Relaxed structures from a DFT study of W on As's site in As2Te3 (C2/m)

They can include metastable forms and reference structures, such as a clean host or a free molecule. Learned potentials proposed many of the starting structures, and made any amorphous part.

A periodic cell (As19Te30W, charge +1, atomic moments summing to 1.6 μB), relaxed in r2SCAN+rVV10:
50
Lattice="-0.8559 0 9.9521 7.3066 -10.0542 0.0239 7.3066 10.0542 0.0239" pbc="T T T"
Te 5.42 -1.975 0.247
Te 5.427 1.915 0.244
Te 5.381 -6.112 0.362
Te 12.676 -0.024 0.41
Te 5.393 6.058 0.352
As 10.141 -3.971 1.366
As 10.165 -0.015 1.44
As 10.135 3.935 1.382
As 2.94 -2.062 1.471
As 2.958 2.017 1.474
Te 7.329 -0.031 2.588
Te 7.41 -4.11 2.658
Te 7.399 4.047 2.652
Te 7.537 -8.068 2.798
Te 7.529 8.017 2.797
Te 3.699 -4.084 3.412
Te 3.713 -0.034 3.44
Te 10.801 1.982 3.442
Te 3.718 4.012 3.423
Te 10.81 -2.044 3.453
As 8.278 -2.05 4.115
As 8.269 1.988 4.111
As 8.523 -6.075 4.282
As 1.233 -0.026 4.259
As 8.51 6.012 4.274
As 5.228 2.142 5.532
As 5.249 -2.188 5.567
As 5.306 -6.091 5.742
As 12.589 -0.018 5.746
As 5.309 6.053 5.728
Te 10.128 -4.039 6.616
Te 10.115 -0.023 6.591
Te 10.127 3.984 6.623
Te 2.838 -1.972 6.677
Te 2.831 1.914 6.671
Te 6.051 -0.029 7.094
Te 6.316 4.014 7.132
Te 6.297 -8.096 7.237
Te 6.317 -4.069 7.163
Te 6.296 8.056 7.232
W 3.663 -0.022 8.449
As 3.604 4.139 8.546
As 3.598 -4.177 8.563
As 10.902 -1.959 8.551
As 10.896 1.922 8.55
Te 8.409 -6.077 9.646
Te 8.369 -2.021 9.586
Te 8.366 1.958 9.586
Te 8.395 6.019 9.642
Te 1.269 -0.029 9.662

A periodic cell (As39Te60W, charge +1, atomic moments summing to 1.7 μB), relaxed in r2SCAN+rVV10:
100
Lattice="-14.6132 0 -0.0479 -6.4507 10.0542 -9.9761 -6.4507 -10.0542 -9.9761" pbc="T T T"
Te -14.892 -0.005 -19.615
As -17.445 0.006 -18.565
Te -12.715 -1.993 -17.071
Te -20.056 0.002 -17.12
Te -12.72 1.999 -17.069
Te -16.527 -2.005 -16.643
Te -23.799 -0.003 -16.644
Te -16.531 1.997 -16.638
As -11.66 -4.042 -15.61
As -18.969 -2.013 -15.628
As -11.616 0.003 -15.572
As -18.975 2.022 -15.625
As -11.672 4.054 -15.609
As -22.43 -2.122 -14.523
As -22.439 2.098 -14.53
As -15.167 -4.036 -14.37
As -15.177 4.009 -14.375
As -15.158 -0.011 -14.347
Te -17.606 -4.011 -13.359
Te -17.613 4.007 -13.355
Te -10.286 -6.039 -13.302
Te -10.174 -1.934 -13.264
Te -17.606 0 -13.341
Te -10.188 1.931 -13.264
Te -10.293 6.039 -13.302
Te -21.376 4.051 -12.951
Te -14.098 -6.041 -12.874
Te -21.376 -4.068 -12.935
Te -21.526 0.002 -12.898
Te -14.106 6.02 -12.88
Te -14.089 -2.011 -12.843
Te -14.091 1.992 -12.845
W -9.323 -0.002 -11.497
As -9.405 -8.086 -11.388
As -16.695 -6.039 -11.421
As -9.395 -4.112 -11.385
As -16.683 -2.019 -11.436
As -16.683 1.996 -11.437
As -9.395 4.092 -11.394
As -16.699 6.01 -11.424
As -9.406 8.053 -11.389
Te -19.25 -2.018 -10.355
Te -19.252 2.019 -10.352
Te -11.95 -8.043 -10.321
Te -19.239 -6.039 -10.335
Te -11.925 -4.022 -10.31
Te -11.807 -0.009 -10.338
Te -11.923 4.014 -10.322
Te -19.242 6.032 -10.33
Te -11.947 8.033 -10.321
Te -8.46 -1.933 -9.763
Te -8.469 1.942 -9.767
Te -15.73 -8.043 -9.698
Te -8.432 -6.055 -9.669
Te -15.727 -4.017 -9.695
Te -15.724 -0.005 -9.69
Te -15.726 4.011 -9.7
Te -8.428 6.048 -9.677
Te -15.729 8.034 -9.704
As -18.262 -8.038 -8.616
As -10.977 -6.052 -8.573
As -18.27 -3.978 -8.645
As -10.972 -2.017 -8.566
As -18.251 0.008 -8.647
As -10.978 2.035 -8.574
As -18.271 3.991 -8.646
As -10.972 6.06 -8.571
As -18.26 8.049 -8.615
Te -13.579 -6.024 -7.157
Te -6.307 -4.023 -7.169
Te -6.316 0.012 -7.192
Te -6.29 4.031 -7.151
Te -13.572 6.032 -7.163
Te -13.567 -2.012 -7.125
Te -13.567 2.023 -7.129
Te -17.406 -2 -6.672
Te -17.393 1.996 -6.678
Te -17.368 -6.025 -6.631
Te -10.054 -4.036 -6.632
Te -10.047 -0.004 -6.634
Te -10.047 4.027 -6.645
Te -17.359 6.028 -6.63
As -5.26 -1.984 -5.677
As -5.238 1.996 -5.666
As -12.496 -4.02 -5.622
As -12.483 0.008 -5.62
As -12.485 4.032 -5.626
As -16.018 -3.992 -4.427
As -8.746 -2.023 -4.417
As -16.016 -0.014 -4.396
As -8.74 1.997 -4.41
As -16.013 3.968 -4.418
Te -11.177 -2.015 -3.377
Te -11.173 2.015 -3.377
Te -3.857 0 -3.346
Te -14.941 -2.004 -2.893
Te -7.658 -0.012 -2.908
Te -14.943 1.98 -2.887
As -10.244 -0.015 -1.448
Te -12.788 -0.003 -0.342

A periodic cell (As19Te30W, charge +1, atomic moments summing to 1.5 μB), relaxed in r2SCAN+rVV10:
50
Lattice="-0.8559 0 9.9521 7.3066 -10.0542 0.0239 7.3066 10.0542 0.0239" pbc="T T T"
Te 5.465 -1.843 0.175
Te 5.462 2.029 0.245
Te 5.412 -6.047 0.342
Te 12.649 -0.034 0.423
Te 5.353 6.094 0.406
As 10.15 3.971 1.334
As 3.056 -1.913 1.435
As 2.929 2.053 1.368
As 10.133 -4.034 1.5
As 10.14 0.006 1.482
Te 7.395 -4.039 2.636
Te 7.397 0.065 2.701
Te 7.511 -8.092 2.774
Te 7.497 4.125 2.788
Te 7.625 8.052 2.866
Te 3.619 4.067 3.342
Te 10.841 -2.015 3.443
Te 3.798 0.099 3.371
Te 10.899 2.004 3.42
Te 3.908 -3.987 3.457
As 8.442 -6.06 4.226
As 8.312 -2.012 4.154
As 8.413 2.057 4.231
As 1.331 0.045 4.279
As 8.675 6.088 4.342
As 5.271 -2.377 5.442
As 5.205 -6.18 5.694
As 12.608 -0.074 5.755
As 5.324 5.97 5.799
As 5.031 1.725 6.248
Te 10.126 -4.016 6.618
Te 2.946 -1.864 6.629
Te 10.13 -0.011 6.608
Te 10.054 4.007 6.663
Te 2.474 2.036 6.772
Te 6.29 -4.188 7.08
Te 6.225 -8.132 7.263
Te 6.392 -0.42 7.286
Te 6.275 8.023 7.276
Te 6.229 3.992 7.373
W 3.904 0.212 8.264
As 3.608 -4.103 8.549
As 10.796 -1.931 8.558
As 10.905 1.941 8.602
As 3.584 4.241 8.655
Te 1.436 -0.015 9.545
Te 8.267 -1.951 9.597
Te 8.372 2.035 9.65
Te 8.337 -5.986 9.671
Te 8.433 6.078 9.665

A periodic cell (As19Te30W, charge -1, atomic moments summing to 1.8 μB), relaxed in r2SCAN+rVV10:
50
Lattice="-0.8559 0 9.9521 7.3066 -10.0542 0.0239 7.3066 10.0542 0.0239" pbc="T T T"
Te 5.403 -1.921 0.246
Te 5.396 1.964 0.248
Te 5.366 -6.046 0.396
Te 5.348 6.089 0.395
Te 12.606 0.025 0.471
As 10.1 -3.991 1.417
As 2.923 -1.986 1.434
As 10.067 0.034 1.436
As 10.122 4.042 1.421
As 2.928 2.029 1.452
Te 7.311 0.032 2.638
Te 7.392 -4.055 2.677
Te 7.393 4.103 2.66
Te 7.518 -8.031 2.817
Te 7.522 8.076 2.795
Te 3.684 4.097 3.341
Te 3.682 -4.051 3.35
Te 10.803 -1.977 3.421
Te 3.689 0.023 3.407
Te 10.794 2.019 3.428
As 8.296 -1.998 4.127
As 8.279 2.057 4.132
As 8.53 -6.031 4.274
As 1.222 0.018 4.27
As 8.521 6.076 4.259
As 5.331 -2.231 5.676
As 5.348 2.288 5.672
As 5.418 -6.121 5.844
As 12.693 0.01 5.874
As 5.413 6.168 5.857
Te 10.199 -3.957 6.595
Te 2.87 -1.959 6.641
Te 10.19 0.025 6.593
Te 2.88 2 6.632
Te 10.205 4.003 6.591
Te 6.094 0.028 7.033
Te 6.359 -4.059 7.262
Te 6.352 4.108 7.277
Te 6.346 -8.08 7.371
Te 6.343 8.118 7.392
W 3.72 0.023 8.417
As 3.608 -4.121 8.581
As 10.845 -1.933 8.625
As 10.856 1.985 8.606
As 3.587 4.166 8.581
Te 8.366 -6.016 9.622
Te 8.313 -1.968 9.588
Te 1.244 0.021 9.624
Te 8.324 2.019 9.584
Te 8.38 6.056 9.62

A periodic cell (As39Te60W, charge -1, atomic moments summing to 1.8 μB), relaxed in r2SCAN+rVV10:
100
Lattice="-14.6132 0 -0.0479 -6.4507 10.0542 -9.9761 -6.4507 -10.0542 -9.9761" pbc="T T T"
Te -14.857 0.011 -19.648
As -17.408 0.017 -18.58
Te -20.011 0.012 -17.129
Te -12.678 2.004 -17.054
Te -12.67 -1.998 -17.043
Te -23.753 0.002 -16.67
Te -16.496 -1.995 -16.639
Te -16.497 2.015 -16.644
As -11.608 -4.043 -15.586
As -18.944 -1.996 -15.621
As -18.939 2.024 -15.618
As -11.641 4.06 -15.604
As -11.537 0.006 -15.516
As -22.34 -2.126 -14.533
As -22.359 2.112 -14.523
As -15.17 -4.028 -14.411
As -15.154 -0.006 -14.383
As -15.156 4.018 -14.4
Te -10.287 -6.044 -13.361
Te -17.603 -4.006 -13.378
Te -17.596 0.012 -13.362
Te -17.593 4.025 -13.376
Te -10.125 -1.92 -13.321
Te -10.152 1.938 -13.316
Te -10.281 6.054 -13.347
Te -21.344 4.072 -12.951
Te -14.082 -6.027 -12.904
Te -21.353 -4.081 -12.941
Te -14.069 -2.011 -12.887
Te -21.504 0.011 -12.906
Te -14.068 1.999 -12.884
Te -14.075 6.025 -12.898
As -16.674 -2.019 -11.455
W -9.303 0.008 -11.517
As -16.674 1.998 -11.45
As -9.374 -8.064 -11.418
As -16.692 -6.045 -11.435
As -9.331 -4.06 -11.388
As -9.343 4.067 -11.375
As -16.683 6.029 -11.435
As -9.371 8.036 -11.403
Te -19.225 -6.04 -10.352
Te -19.222 -2.017 -10.369
Te -11.786 0.001 -10.363
Te -19.22 2.021 -10.367
Te -11.918 -8.037 -10.333
Te -11.897 -4.008 -10.338
Te -11.891 4.022 -10.334
Te -19.214 6.038 -10.343
Te -11.914 8.042 -10.327
Te -8.434 -1.93 -9.767
Te -8.458 1.944 -9.753
Te -15.714 -8.037 -9.709
Te -8.402 -6.039 -9.676
Te -15.716 -4.019 -9.713
Te -15.709 0.005 -9.704
Te -15.706 4.029 -9.706
Te -8.385 6.052 -9.673
Te -15.707 8.05 -9.708
As -18.252 -8.04 -8.604
As -10.952 -6.023 -8.604
As -18.251 -3.989 -8.645
As -10.96 -2.006 -8.588
As -18.239 0.015 -8.64
As -10.972 2.03 -8.58
As -18.235 4.016 -8.64
As -10.947 6.056 -8.579
As -18.244 8.064 -8.603
Te -13.555 -6.027 -7.157
Te -6.266 -4.004 -7.157
Te -13.552 -2.011 -7.162
Te -13.535 6.04 -7.168
Te -6.271 0.021 -7.139
Te -13.562 2.036 -7.131
Te -6.243 4.027 -7.12
Te -17.345 -6.025 -6.655
Te -10.035 -4.024 -6.651
Te -17.36 -2.006 -6.7
Te -17.338 2 -6.696
Te -10.024 4.033 -6.655
Te -17.319 6.03 -6.652
Te -10.038 0.004 -6.65
As -12.495 0.01 -5.652
As -12.481 -4.021 -5.645
As -5.19 -1.99 -5.643
As -5.158 2.017 -5.614
As -12.456 4.05 -5.628
As -16.008 -3.982 -4.453
As -16.014 3.963 -4.46
As -8.723 -2.011 -4.429
As -16.002 -0.01 -4.445
As -8.725 2.005 -4.431
Te -11.153 -2.005 -3.394
Te -3.835 -0.003 -3.374
Te -11.158 2.015 -3.4
Te -14.923 -1.995 -2.931
Te -7.637 -0.001 -2.922
Te -14.931 1.981 -2.928
As -10.229 -0.008 -1.455
Te -12.769 0 -0.349

A periodic cell (As19Te30W, charge -1, atomic moments summing to 1.7 μB), relaxed in r2SCAN+rVV10:
50
Lattice="-0.8559 0 9.9521 7.3066 -10.0542 0.0239 7.3066 10.0542 0.0239" pbc="T T T"
Te 5.349 -1.931 0.176
Te 5.364 1.933 0.168
Te 5.389 -6.066 0.322
Te 5.417 6.053 0.345
Te 12.704 0.01 0.454
As 10.148 3.918 1.319
As 2.875 2.054 1.412
As 10.208 -3.83 1.506
As 2.906 -2.042 1.456
As 10.214 -0.071 1.524
Te 7.295 0.031 2.573
Te 7.415 -4.066 2.694
Te 7.442 4.071 2.698
Te 7.609 -8.005 2.91
Te 7.581 8.022 2.879
Te 3.799 -4.042 3.401
Te 3.778 -0.016 3.386
Te 3.816 4.076 3.428
Te 10.761 -1.977 3.459
Te 10.83 1.988 3.459
As 8.298 2.001 4.13
As 7.868 -1.98 4.225
As 8.639 -6.016 4.344
As 1.334 -0.017 4.33
As 8.63 6.056 4.338
As 5.296 -2.102 5.316
As 5.098 2.162 5.471
As 5.304 -6.08 5.731
As 5.315 6.067 5.744
As 12.652 0.014 5.829
Te 10.132 -3.942 6.614
Te 10.16 -0.007 6.619
Te 2.693 1.97 6.596
Te 10.124 3.966 6.597
Te 2.689 -1.931 6.703
Te 6.284 -3.966 7.021
Te 5.926 -0.011 7.011
Te 6.257 3.987 7.105
Te 6.319 -8.034 7.308
Te 6.302 8.056 7.301
W 3.53 -0.03 8.356
As 3.561 -4.082 8.477
As 10.923 -1.976 8.568
As 10.924 1.964 8.607
As 3.562 4.144 8.6
Te 8.365 -6.025 9.65
Te 8.393 -2.001 9.635
Te 8.377 1.99 9.578
Te 8.39 6.017 9.612
Te 1.166 0.031 9.721

A periodic cell (As39Te60W, charge -1, atomic moments summing to 1.7 μB), relaxed in r2SCAN+rVV10:
100
Lattice="-14.6132 0 -0.0479 -6.4507 10.0542 -9.9761 -6.4507 -10.0542 -9.9761" pbc="T T T"
Te -14.811 0.003 -19.624
As -17.317 -0.082 -18.468
Te -20.041 0.038 -17.195
Te -12.618 2.003 -17.057
Te -12.593 -2.015 -17.045
Te -23.684 -0.013 -16.663
Te -16.504 -1.998 -16.628
Te -16.458 1.988 -16.626
As -11.509 -4.04 -15.584
As -19.484 -2.012 -15.567
As -18.901 2.007 -15.622
As -11.601 4.05 -15.611
As -11.464 -0.014 -15.512
As -21.981 -2.054 -14.571
As -22.412 2.118 -14.572
As -15.093 -4.044 -14.414
As -15.104 -0.013 -14.372
As -15.09 3.998 -14.391
Te -10.225 -6.044 -13.373
Te -17.519 -3.986 -13.375
Te -17.534 3.989 -13.377
Te -10.142 -1.893 -13.278
Te -17.542 -0.023 -13.336
Te -10.168 1.945 -13.335
Te -10.237 6.056 -13.33
Te -21.312 4.044 -12.97
Te -14.018 -6.029 -12.892
Te -21.262 -4.065 -12.919
Te -14.016 -2.003 -12.87
Te -21.467 0.038 -12.893
Te -14.014 1.975 -12.872
Te -14.016 6.008 -12.904
W -9.333 -0.033 -11.574
As -16.643 -6.006 -11.456
As -9.335 -8.079 -11.378
As -9.317 -4.039 -11.435
As -16.587 -2.007 -11.446
As -16.634 1.964 -11.448
As -9.313 4.072 -11.356
As -16.617 5.998 -11.428
As -9.328 8.023 -11.372
Te -19.165 -2.006 -10.36
Te -11.863 -8.034 -10.343
Te -19.166 -6.043 -10.35
Te -11.845 -4.006 -10.317
Te -11.754 0.008 -10.29
Te -19.165 2.017 -10.338
Te -11.85 3.998 -10.33
Te -19.153 6.024 -10.337
Te -11.849 8.025 -10.294
Te -8.404 -1.942 -9.801
Te -8.397 1.929 -9.802
Te -15.65 -8.03 -9.724
Te -8.363 -6.045 -9.676
Te -15.657 -4.025 -9.702
Te -15.639 -0.002 -9.68
Te -15.637 3.996 -9.718
Te -8.327 6.032 -9.664
Te -15.645 8.03 -9.717
As -18.205 -3.966 -8.665
As -18.173 -8.049 -8.603
As -10.91 -6.056 -8.637
As -10.884 -2.028 -8.557
As -18.173 0.007 -8.62
As -10.922 2.05 -8.617
As -18.159 4.007 -8.626
As -18.201 8.038 -8.589
As -10.847 6.145 -8.452
Te -6.219 -4.002 -7.162
Te -13.534 5.98 -7.2
Te -13.497 -6.034 -7.138
Te -13.47 -2.02 -7.1
Te -6.201 0.025 -7.139
Te -13.449 2.024 -7.09
Te -6.164 4.025 -7.108
Te -17.309 -2.011 -6.696
Te -17.262 1.998 -6.69
Te -17.231 6.04 -6.673
Te -17.29 -6.024 -6.63
Te -9.952 -4.053 -6.629
Te -9.923 -0.007 -6.619
Te -9.923 4.054 -6.616
As -12.39 -4.032 -5.612
As -5.141 -1.997 -5.644
As -12.353 -0.002 -5.595
As -5.087 2.014 -5.606
As -12.347 4.036 -5.587
As -8.678 -2.027 -4.451
As -15.952 -3.984 -4.417
As -15.936 -0.011 -4.403
As -8.651 2.001 -4.427
As -15.947 3.996 -4.441
Te -11.101 -2.022 -3.387
Te -3.777 -0.008 -3.363
Te -11.097 2.019 -3.416
Te -14.848 -2.003 -2.903
Te -7.573 -0.016 -2.934
Te -14.86 1.992 -2.919
As -10.156 -0.021 -1.434
Te -12.702 -0.001 -0.345

A periodic cell (As19Te30W, charge -3), relaxed in r2SCAN+rVV10:
50
Lattice="-0.8559 0 9.9521 7.3066 -10.0542 0.0239 7.3066 10.0542 0.0239" pbc="T T T"
Te 5.491 -1.781 0.094
Te 5.48 1.97 0.198
Te 5.342 -6.058 0.307
Te 12.575 0.053 0.406
Te 5.407 6.12 0.416
As 10.129 4.088 1.348
As 3.048 -1.824 1.369
As 2.986 2.072 1.356
As 10.168 -4.036 1.507
As 10.055 0.013 1.452
Te 7.461 -4.122 2.659
Te 7.387 -0.001 2.82
Te 7.479 4.137 2.829
Te 7.633 8.082 2.794
Te 7.55 -8.027 2.854
Te 3.835 -4.018 3.34
Te 3.812 0.077 3.43
Te 10.86 2.015 3.39
Te 3.766 4.041 3.416
Te 10.865 -2.013 3.459
As 8.283 -2.08 4.191
As 8.605 -6.082 4.3
As 1.355 0.123 4.33
As 8.412 2.108 4.287
As 8.653 6.18 4.277
As 5.537 -2.333 5.515
As 4.959 -6.145 5.579
As 12.396 -0.037 5.69
As 5.385 6.064 5.805
As 4.821 1.492 6.282
Te 10.156 -4.016 6.631
Te 3.041 -1.848 6.59
Te 9.941 -0.039 6.61
Te 9.841 4.066 6.656
Te 2.208 2.036 6.759
Te 6.288 -4.327 7.025
Te 6.004 -8.059 7.164
Te 6.443 -0.502 7.242
Te 6.314 4.112 7.238
Te 6.249 8.193 7.223
W 3.884 0.221 8.119
As 3.603 -3.978 8.542
As 10.735 1.984 8.541
As 10.8 -1.972 8.6
As 3.78 4.23 8.651
Te 1.429 0.073 9.495
Te 8.449 -6.013 9.627
Te 8.43 6.184 9.608
Te 8.328 -2.098 9.678
Te 8.221 2.014 9.684

A periodic cell (As39Te60W, charge -3), relaxed in r2SCAN+rVV10:
100
Lattice="-14.6132 0 -0.0479 -6.4507 10.0542 -9.9761 -6.4507 -10.0542 -9.9761" pbc="T T T"
Te -14.854 0 -19.607
As -17.418 0.012 -18.546
Te -12.737 -2.146 -17.181
Te -19.999 0.016 -17.092
Te -12.658 2.112 -16.937
Te -16.479 -2.01 -16.619
Te -23.841 0.016 -16.552
Te -16.497 2.024 -16.62
As -11.68 -4.026 -15.657
As -18.944 -2.015 -15.64
As -18.903 2.059 -15.536
As -11.537 4.187 -15.544
As -11.576 0.281 -15.34
As -22.052 -2.311 -14.477
As -15.278 4.078 -14.461
As -15.115 -4.043 -14.387
As -15.159 -0.014 -14.421
As -22.719 1.435 -13.736
Te -9.891 -1.899 -13.371
Te -17.592 -0.043 -13.387
Te -17.696 4.076 -13.383
Te -10.233 -6.036 -13.344
Te -17.543 -4.037 -13.35
Te -10.214 6.039 -13.344
Te -10.737 1.987 -13.245
Te -14.032 -6.051 -12.877
Te -21.253 -4.27 -12.902
Te -14.002 -1.996 -12.917
Te -14.215 2.056 -12.896
Te -14.071 6.018 -12.934
Te -21.301 4.117 -12.803
Te -21.11 -0.491 -12.698
W -9.088 0.213 -11.832
As -9.284 -3.995 -11.47
As -16.743 2.008 -11.517
As -9.35 -8.033 -11.37
As -16.673 -6.081 -11.405
As -16.604 -2.066 -11.399
As -16.686 6.087 -11.37
As -9.353 8.059 -11.384
As -9.134 4.123 -11.318
Te -11.583 0.047 -10.528
Te -11.817 -3.962 -10.407
Te -19.29 1.963 -10.355
Te -11.889 -8.015 -10.301
Te -19.165 -6.034 -10.274
Te -19.117 -2.11 -10.289
Te -11.875 4.056 -10.323
Te -19.2 6.068 -10.324
Te -11.905 8.038 -10.327
Te -8.388 -1.783 -9.901
Te -15.69 0.049 -9.751
Te -8.389 1.946 -9.809
Te -15.612 -4.051 -9.681
Te -15.728 4.006 -9.737
Te -8.334 6.051 -9.651
Te -15.708 -8.068 -9.626
Te -8.361 -6.026 -9.63
Te -15.704 8.043 -9.646
As -10.839 -1.885 -8.722
As -18.223 0.014 -8.66
As -10.905 2.062 -8.672
As -18.254 4.031 -8.658
As -10.894 -5.956 -8.598
As -10.961 6.011 -8.579
As -18.22 -8.036 -8.488
As -18.106 -4.039 -8.534
As -18.35 8.081 -8.482
Te -13.535 -1.965 -7.254
Te -6.169 -3.951 -7.177
Te -13.543 2.02 -7.164
Te -13.494 5.994 -7.215
Te -13.53 -5.993 -7.112
Te -6.236 -0.012 -7.138
Te -6.251 3.967 -7.119
Te -9.979 -3.977 -6.672
Te -17.272 -1.987 -6.664
Te -10 0.023 -6.668
Te -17.331 1.995 -6.706
Te -9.983 4.021 -6.676
Te -17.362 6 -6.69
Te -17.267 -6.074 -6.6
As -12.447 -3.937 -5.703
As -12.47 0.004 -5.711
As -12.418 3.995 -5.654
As -5.107 -1.979 -5.624
As -5.154 2.005 -5.632
As -15.89 -4.071 -4.361
As -8.707 -1.99 -4.396
As -15.966 -0.04 -4.404
As -8.695 1.988 -4.393
As -15.955 3.86 -4.443
Te -11.14 -1.978 -3.365
Te -11.135 2.021 -3.379
Te -3.803 0.004 -3.335
Te -14.891 -1.972 -2.893
Te -7.609 0.002 -2.877
Te -14.891 1.952 -2.879
As -10.246 -0.045 -1.359
Te -12.775 0.012 -0.293

A periodic cell (As19Te30W, charge -2, atomic moments summing to 0.8 μB), relaxed in r2SCAN+rVV10:
50
Lattice="-0.8559 0 9.9521 7.3066 -10.0542 0.0239 7.3066 10.0542 0.0239" pbc="T T T"
Te 5.47 1.802 0.11
Te 5.476 -1.989 0.223
Te 5.362 6.058 0.315
Te 5.384 -6.105 0.403
Te 12.607 -0.052 0.409
As 3.027 1.874 1.329
As 10.166 -4.089 1.382
As 2.997 -2.05 1.388
As 10.091 -0.005 1.421
As 10.164 4.063 1.505
Te 7.443 -4.106 2.724
Te 7.382 -0.018 2.741
Te 7.447 4.09 2.675
Te 7.589 -8.096 2.777
Te 7.551 8.054 2.819
Te 3.791 4.018 3.339
Te 3.729 -4.032 3.426
Te 10.844 -2.019 3.409
Te 3.798 -0.053 3.4
Te 10.883 2.005 3.462
As 8.598 -6.112 4.23
As 8.372 -2.072 4.231
As 8.343 2.045 4.16
As 1.324 -0.049 4.277
As 8.575 6.103 4.302
As 5.512 2.34 5.578
As 4.989 6.151 5.586
As 12.459 0.045 5.708
As 5.383 -6.064 5.802
As 4.87 -1.494 6.261
Te 10.01 0.015 6.609
Te 3.039 1.865 6.587
Te 10.16 3.993 6.636
Te 9.88 -4.056 6.667
Te 2.268 -2.084 6.811
Te 6.273 4.328 7.072
Te 6.062 8.057 7.141
Te 6.272 -4.101 7.244
Te 6.489 0.501 7.242
Te 6.257 -8.164 7.257
W 3.939 -0.244 8.138
As 3.6 4.012 8.525
As 3.704 -4.202 8.613
As 10.788 -1.98 8.552
As 10.817 1.977 8.593
Te 1.461 -0.076 9.498
Te 8.417 -6.146 9.61
Te 8.287 -2.025 9.659
Te 8.331 2.081 9.679
Te 8.417 6 9.667

A periodic cell (As39Te60W, charge -2, atomic moments summing to 0.8 μB), relaxed in r2SCAN+rVV10:
100
Lattice="-14.6132 0 -0.0479 -6.4507 10.0542 -9.9761 -6.4507 -10.0542 -9.9761" pbc="T T T"
Te -14.818 0.003 -19.608
As -17.369 0.017 -18.545
Te -19.944 0.028 -17.073
Te -12.665 2.056 -17.121
Te -12.619 -2.034 -16.998
Te -16.45 -2.016 -16.616
Te -23.749 -0.008 -16.601
Te -16.394 2.018 -16.632
As -11.651 4.061 -15.663
As -11.507 -4.074 -15.563
As -18.83 2.041 -15.602
As -18.868 -2.007 -15.545
As -11.523 -0.095 -15.455
As -22.17 2.323 -14.528
As -15.24 -4.081 -14.442
As -15.113 -0.001 -14.38
As -15.065 4.008 -14.349
As -22.713 -1.403 -13.729
Te -10.228 -6.055 -13.351
Te -17.66 -4.06 -13.351
Te -17.552 0.037 -13.368
Te -9.971 1.928 -13.381
Te -17.502 4.039 -13.337
Te -10.22 6.056 -13.331
Te -10.709 -1.983 -13.216
Te -14.071 -6.036 -12.92
Te -14.17 -2.058 -12.855
Te -13.96 1.98 -12.875
Te -21.251 4.229 -12.937
Te -13.991 6.039 -12.854
Te -21.336 -4.099 -12.833
Te -21.095 0.57 -12.761
W -9.07 -0.17 -11.818
As -16.69 -2.028 -11.493
As -9.348 -8.074 -11.394
As -16.667 -6.085 -11.399
As -9.206 -4.13 -11.399
As -16.582 2.05 -11.367
As -9.295 4.034 -11.43
As -16.615 6.043 -11.39
As -9.332 8.023 -11.354
Te -11.584 -0.023 -10.499
Te -19.267 -1.954 -10.359
Te -11.803 3.981 -10.361
Te -11.889 -8.049 -10.321
Te -19.202 -6.069 -10.329
Te -11.869 -4.055 -10.316
Te -19.088 2.106 -10.268
Te -19.121 6.024 -10.284
Te -11.865 8.026 -10.282
Te -8.368 1.818 -9.888
Te -8.36 -1.967 -9.839
Te -15.67 -8.036 -9.67
Te -8.367 -6.028 -9.653
Te -15.719 -4.014 -9.731
Te -15.657 -0.046 -9.724
Te -15.586 4.047 -9.661
Te -8.343 6.013 -9.632
Te -15.653 8.066 -9.648
As -18.265 -3.978 -8.682
As -10.866 -2.042 -8.666
As -10.821 1.905 -8.696
As -10.937 -6.004 -8.591
As -18.187 0.015 -8.638
As -10.883 6.012 -8.557
As -18.243 -8.046 -8.538
As -18.095 4.074 -8.511
As -18.18 8.066 -8.531
Te -6.262 -3.973 -7.177
Te -13.512 -2.018 -7.179
Te -6.217 0.052 -7.158
Te -13.494 1.979 -7.211
Te -13.495 -6.008 -7.141
Te -6.13 3.996 -7.14
Te -13.478 6.023 -7.119
Te -17.351 -5.978 -6.701
Te -9.966 -4.024 -6.673
Te -17.336 -2.007 -6.708
Te -9.964 -0.029 -6.662
Te -17.246 1.985 -6.656
Te -9.94 3.999 -6.647
Te -17.233 6.097 -6.601
As -12.415 -3.985 -5.659
As -5.172 -1.98 -5.677
As -12.427 -0.006 -5.696
As -12.399 3.969 -5.667
As -5.075 2.008 -5.606
As -15.931 -3.867 -4.424
As -8.656 -2.018 -4.383
As -15.951 0.02 -4.404
As -8.696 1.974 -4.412
As -15.904 4.056 -4.383
Te -11.093 -2.027 -3.355
Te -11.128 1.975 -3.377
Te -3.791 -0.013 -3.334
Te -14.866 -1.952 -2.866
Te -7.58 -0.007 -2.879
Te -14.892 1.98 -2.909
As -10.197 0.002 -1.395
Te -12.727 -0.008 -0.319

A periodic cell (As19Te30W, charge -2, atomic moments summing to 0.9 μB), relaxed in r2SCAN+rVV10:
50
Lattice="-0.8559 0 9.9521 7.3066 -10.0542 0.0239 7.3066 10.0542 0.0239" pbc="T T T"
Te 5.408 -1.981 0.144
Te 5.404 1.906 0.134
Te 5.429 6.06 0.344
Te 5.443 -6.124 0.353
Te 12.786 -0.041 0.482
As 2.934 -2.128 1.419
As 10.211 -3.761 1.499
As 2.964 2.022 1.471
As 10.247 3.699 1.542
As 10.318 -0.016 1.658
Te 7.201 -0.015 2.535
Te 7.409 -4.102 2.704
Te 7.399 4.049 2.703
Te 7.747 -8.082 3.015
Te 7.741 8.008 3.022
Te 3.99 -0.03 3.4
Te 3.912 -4.114 3.458
Te 10.764 -1.997 3.52
Te 10.786 1.927 3.516
Te 3.928 4.041 3.462
As 7.717 -2.014 4.248
As 7.6 1.981 4.28
As 8.73 -6.09 4.401
As 8.725 6.011 4.399
As 1.599 -0.034 4.528
As 5.22 2.091 5.284
As 5.31 -2.157 5.358
As 5.309 -6.115 5.69
As 5.32 6.049 5.711
As 12.751 -0.04 5.823
Te 10.139 -3.953 6.627
Te 10.234 -0.031 6.573
Te 10.138 3.887 6.636
Te 2.672 -1.935 6.706
Te 2.619 1.857 6.745
Te 6.326 -4.051 7.027
Te 5.935 -0.028 7.036
Te 6.31 3.958 7
Te 6.352 -8.054 7.291
Te 6.353 7.993 7.312
W 3.526 -0.04 8.325
As 3.584 -4.217 8.595
As 10.961 -1.971 8.582
As 10.97 1.91 8.582
As 3.566 4.149 8.599
Te 8.424 -2 9.64
Te 8.44 1.937 9.648
Te 8.41 -6.068 9.695
Te 8.408 5.99 9.667
Te 1.246 -0.03 9.809
